Relaxed structures: Au5In5Sn2Bi3

The amount of Pt in Au5In5Sn2Bi3 was varied, by putting it in place of one Au atom (next to 3 Bi, 2 In and 3 Sn) in cells of 45 and 15 atoms. In each cell the atoms and the lattice relaxed.

Au5In5Sn2Bi3 (R3m), relaxed in PBEsol:
{"group": "R3m", "cell": {"a": 4.653, "c": 60.532}, "sites": [["Au", "3a", 0, 0, 0.0033], ["Au", "3a", 0, 0, 0.1995], ["Au", "3a", 0, 0, 0.4001], ["Au", "3a", 0, 0, 0.6001], ["Au", "3a", 0, 0, 0.7965], ["Bi", "3a", 0, 0, 0.1497], ["Bi", "3a", 0, 0, 0.5516], ["Bi", "3a", 0, 0, 0.6489], ["In", "3a", 0, 0, 0.0507], ["In", "3a", 0, 0, 0.2507], ["In", "3a", 0, 0, 0.4477], ["In", "3a", 0, 0, 0.8483], ["In", "3a", 0, 0, 0.9504], ["Sn", "3a", 0, 0, 0.3527], ["Sn", "3a", 0, 0, 0.7497]]}

Au5In5Sn2Bi3 (R3m), relaxed in r2SCAN+SOC:
{"group": "R3m", "cell": {"a": 4.64, "c": 62.385}, "sites": [["Au", "3a", 0, 0, 0.0053], ["Au", "3a", 0, 0, 0.1989], ["Au", "3a", 0, 0, 0.4001], ["Au", "3a", 0, 0, 0.6002], ["Au", "3a", 0, 0, 0.7949], ["Bi", "3a", 0, 0, 0.1493], ["Bi", "3a", 0, 0, 0.5517], ["Bi", "3a", 0, 0, 0.649], ["In", "3a", 0, 0, 0.051], ["In", "3a", 0, 0, 0.2511], ["In", "3a", 0, 0, 0.4468], ["In", "3a", 0, 0, 0.8485], ["In", "3a", 0, 0, 0.95], ["Sn", "3a", 0, 0, 0.3536], ["Sn", "3a", 0, 0, 0.7495]]}

Pt substituting for Au (next to 3 Bi, 2 In and 3 Sn) in Au5In5Sn2Bi3 (R3m), 6.67% Pt, relaxed in r2SCAN:
45
Lattice="-0.009 8.1124 0.0036 -7.0301 -4.0484 0.0036 -2.3614 1.3634 20.1672" pbc="T T T"
Bi -7.034 -1.388 1.019
Bi -4.734 2.733 1.021
Bi -2.315 6.785 1.019
In -4.687 0.007 3.031
In -7.039 4.064 2.973
In -2.349 4.056 3.031
Au -7.031 -1.357 4.001
Au -4.707 2.718 4.004
Au -2.341 6.768 4.001
In -7.039 1.359 4.915
In -2.35 1.357 4.91
In -4.696 5.417 4.915
Bi -7.035 -1.351 6.956
Bi -4.687 2.706 6.957
Bi -2.348 6.768 6.956
Au -7.035 1.357 8.075
Au -2.347 1.355 8.097
Au -4.693 5.415 8.075
In -4.697 0.004 9.154
In -7.038 4.063 9.156
In -2.352 4.066 9.154
Bi -7.052 1.371 11.118
Bi -2.361 1.363 11.126
Bi -4.713 5.421 11.118
Au -4.71 0.015 12.352
Au -7.056 4.074 12.365
Au -2.368 4.072 12.352
In -7.053 -1.332 13.268
In -4.713 2.721 13.267
In -2.372 6.774 13.268
Sn -4.702 0.009 15.179
Sn -7.046 4.068 15.189
Sn -2.359 4.068 15.179
Au -7.056 -1.343 16.159
Au -4.689 2.707 16.157
Au -2.365 6.782 16.159
In -7.048 1.368 17.139
In -4.709 5.42 17.139
In -2.359 1.362 17.184
Sn -7.111 -1.371 19.04
Sn -4.643 2.681 19.039
Sn -2.368 6.844 19.04
Au -7.051 1.371 19.964
Pt -2.362 1.364 19.986
Au -4.713 5.421 19.964

Pt substituting for Au (next to 3 Bi, 2 In and 3 Sn) in Au5In5Sn2Bi3 (R3m), 6.67% Pt, relaxed in PBEsol:
45
Lattice="-0.0041 8.0874 0.0039 -7.0059 -4.0402 0.0039 -2.3534 1.3588 19.8961" pbc="T T T"
Bi -7.009 -1.382 1.006
Bi -4.708 2.718 1.007
Bi -2.307 6.761 1.006
In -7.013 4.049 2.932
In -4.673 0.005 2.987
In -2.341 4.044 2.987
Au -7.008 -1.356 3.953
Au -4.689 2.707 3.954
Au -2.329 6.747 3.953
In -7.012 1.351 4.867
In -2.34 1.351 4.866
In -4.676 5.397 4.867
Bi -7.012 -1.345 6.878
Bi -4.671 2.697 6.878
Bi -2.341 6.745 6.878
Au -2.338 1.35 7.978
Au -7.01 1.353 7.966
Au -4.677 5.395 7.966
In -4.679 0.003 9.027
In -7.011 4.048 9.03
In -2.342 4.051 9.027
Bi -7.024 1.361 10.968
Bi -2.351 1.357 10.972
Bi -4.691 5.402 10.968
Au -4.688 0.011 12.15
Au -2.354 4.055 12.15
Au -7.025 4.056 12.16
In -7.023 -1.334 13.07
In -4.691 2.708 13.07
In -2.356 6.749 13.07
Sn -4.685 0.007 14.969
Sn -7.018 4.052 14.976
Sn -2.348 4.053 14.969
Au -7.029 -1.342 15.938
Au -4.672 2.697 15.937
Au -2.352 6.758 15.938
In -7.02 1.36 16.91
In -4.688 5.4 16.91
In -2.348 1.356 16.951
Sn -7.084 -1.366 18.799
Sn -4.632 2.674 18.799
Sn -2.359 6.818 18.799
Au -7.028 1.364 19.725
Pt -2.354 1.359 19.744
Au -4.695 5.404 19.725

Pt substituting for Au (next to 3 Bi, 2 In and 3 Sn) in Au5In5Sn2Bi3 (R3m), 20% Pt, relaxed in r2SCAN:
15
Lattice="-2.3247 4.0265 0 2.3247 4.0265 0 -2.3247 -1.3422 -20.2478" pbc="T T T"
Bi -2.325 1.342 -19.334
In 0 2.684 -17.384
Au -2.325 1.342 -16.316
In -2.325 4.026 -15.344
Bi -2.325 1.342 -13.344
Au -2.325 4.026 -12.122
In 0 2.684 -11.057
Bi -2.325 4.026 -9.06
Au 0 2.684 -7.784
In 0 5.369 -6.86
Sn 0 2.684 -4.949
Au 0 5.369 -3.963
In -2.325 4.026 -2.944
Sn 0 5.369 -1.086
Pt -2.325 4.026 -0.19

Pt substituting for Au (next to 3 Bi, 2 In and 3 Sn) in Au5In5Sn2Bi3 (R3m), 20% Pt, relaxed in PBEsol:
15
Lattice="-2.3166 4.0124 0 2.3166 4.0124 0 -2.3166 -1.3375 -19.9815" pbc="T T T"
Bi -2.317 1.337 -19.065
In 0 2.675 -17.142
Au -2.317 1.337 -16.087
In -2.317 4.012 -15.13
Bi -2.317 1.337 -13.146
Au -2.317 4.012 -11.973
In 0 2.675 -10.911
Bi -2.317 4.012 -8.951
Au 0 2.675 -7.726
In 0 5.35 -6.79
Sn 0 2.675 -4.896
Au 0 5.35 -3.916
In -2.317 4.012 -2.912
Sn 0 5.35 -1.058
Pt -2.317 4.012 -0.166

Pt substituting for Au (next to 3 Bi, 2 In and 3 Sn) in Au5In5Sn2Bi3 (R3m), 20% Pt, relaxed in r2SCAN+SOC:
15
Lattice="-2.3118 4.0042 0 2.3118 4.0042 0 -2.3118 -1.3347 -20.5043" pbc="T T T"
Bi -2.312 1.335 -19.592
In 0 2.669 -17.594
Au -2.312 1.335 -16.538
In -2.312 4.004 -15.58
Bi -2.312 1.335 -13.514
Au -2.312 4.004 -12.258
In 0 2.669 -11.22
Bi -2.312 4.004 -9.157
Au 0 2.669 -7.825
In 0 5.339 -6.918
Sn 0 2.669 -4.992
Au 0 5.339 -4.01
In -2.312 4.004 -2.979
Sn 0 5.339 -1.125
Pt -2.312 4.004 -0.228
